SnZnTe2 (P3m1)

The starting structure is that of GaSe (P-6m2), with Se replaced by Te and Ga replaced by equal parts of Zn and Sn in one ordered arrangement.

Method
The geometry is from rev-vdW-DF2 (VASP, 450 eV cutoff) under symmetry constraints. Values from the hybrid HSE06+D3(BJ) (VASP) and the machine-learned potential PET-MAD-S 1.6+D3(BJ) follow a separate relaxation.

Computing times, on virtual CPUs of a shared Intel Xeon server
Method | k-points | One run
rev-vdW-DF2 (VASP) | 6×6×2 | not given
r2SCAN+D3(BJ) (GPAW) | 6×6×2 | 5.3 min on 4 CPUs
B1WC (VASP) | 4×4×1 | not given
HSE06+D3(BJ) (VASP) | 4×4×1 | not given
PET-MAD-S 1.6+D3(BJ) | n/a | under 1 s on 1 CPU
One run is the wall time to compute the 8-atom cell from scratch, at fixed geometry with those k-points, plus any analysis of its bands, orbitals and charges, which differs between methods. Semilocal runs correct the energies, forces and stresses of HSE06+D3(BJ) (VASP) for a coarse k-mesh, and a single run's time leaves them out.

Spin-orbit coupling is left out of the properties listed below, though the crystal holds Te. HSE06+D3(BJ) (VASP): In tests on layered crystals, this functional made a layer's own lattice about 1% too small, and put the layers about 3% too close. The HSE06+D3(BJ) k-mesh is coarse, which can put its gap about 0.1 eV off.

Structure
Trigonal, P3m1 (No. 156), with a = 4.316 Å, c = 16.665 Å
Zn 1b (1/3, 2/3, 0.8937), 1a (0, 0, 0.6065)
Sn 1b (1/3, 2/3, 0.0607), 1a (0, 0, 0.4394)
Te 1a (0, 0, 0.8505), 1a (0, 0, 0.1566), 1c (2/3, 1/3, 0.6495), 1c (2/3, 1/3, 0.3430)

Stability
At 0 K, rev-vdW-DF2 finds no imaginary vibration at the zone centre, though BEEF-vdW in the program VASP finds a vibration that is very soft or unstable.

Properties
Property | Method and value
Band gap (eV) | rev-vdW-DF2 gives 0.05, HSE06+D3(BJ) gives 0.24
Formation energy (eV/atom) | rev-vdW-DF2 gives −0.221, HSE06+D3(BJ) gives −0.233, PET-MAD-S 1.6+D3(BJ) gives −0.300
Volume per atom (Å³) | rev-vdW-DF2 gives 33.60, HSE06+D3(BJ) gives 31.66, PET-MAD-S 1.6+D3(BJ) gives 32.91
Bulk modulus (GPa) | rev-vdW-DF2 gives 23, PET-MAD-S 1.6+D3(BJ) gives 25

The rev-vdW-DF2 gap is so narrow that the bands may be crossed or inverted. BEEF-vdW in the program VASP disagrees on the volume per atom, giving 37.22 Å³. Local-orbital PBEsol+D3 in the program SIESTA disagrees on the formation energy, giving −0.083 eV/atom.